HgGeS (Pmmn)

The starting structure is a calculated one from the Alexandria database (agm005607947).

Method
Structure relaxed by PBEsol in the program GPAW. Relaxed separately: the machine-learned potential PET-OMAD-S+D3(BJ), r2SCAN (VASP) and optPBE-vdW (VASP).

Computing times, on virtual CPUs of a shared Intel Xeon server
Method | k-points | One run
PBEsol (GPAW) | 5×7×4 | 2.3 min on 2 CPUs
optPBE-vdW (VASP) | 5×7×4 | not given
r2SCAN (VASP) | 5×7×4 | not given
HSE06 (VASP) | 3×4×2 | not given
PET-OMAD-S+D3(BJ) | n/a | under 1 s on 1 CPU
One run is the wall time to compute the 6-atom cell from scratch, at fixed geometry with those k-points, plus any analysis of its bands, orbitals and charges, which differs between methods.

A machine-learned potential finds that this structure, once disturbed, distorts and gains at least 10 meV per atom. Spin-orbit coupling is left out of the properties listed below, though the crystal holds Hg. The formation energy's elemental references include the S8 molecule. optPBE-vdW is a nonlocal van der Waals functional whose exchange was fitted to molecular dimers. optPBE-vdW typically makes a semiconductor's gap 1.0 eV too narrow.

Structure
The crystal is orthorhombic, Pmmn (No. 59, origin choice 1), with a = 3.506 Å, b = 5.291 Å, c = 7.259 Å. Its sites are S 2b (1/2, 0, 0.111); Ge 2a (0, 0, 0.878); Hg 2b (0, 1/2, 0.466).

Properties
Property | PBEsol | PET-OMAD-S+D3(BJ) | r2SCAN | optPBE-vdW
Band gap (eV) | 0.00 | n/a | 0.23 | 0.53
Formation energy (eV/atom) | −0.161 | −0.234 | −0.123 | −0.230
Volume per atom (Å³) | 22.44 | 20.54 | 25.27 | 26.97
Bulk modulus (GPa) | n/a | 39 | n/a | n/a

It has no band gap in PBEsol. The hybrid B1WC in the program VASP has no result, as it ends with partly filled bands, in which exact exchange at long range can trap a run.

Stability
At 0 K, PET-OMAD-S+D3(BJ) finds it unstable, with imaginary vibration at the zone centre (down to 77i cm⁻¹).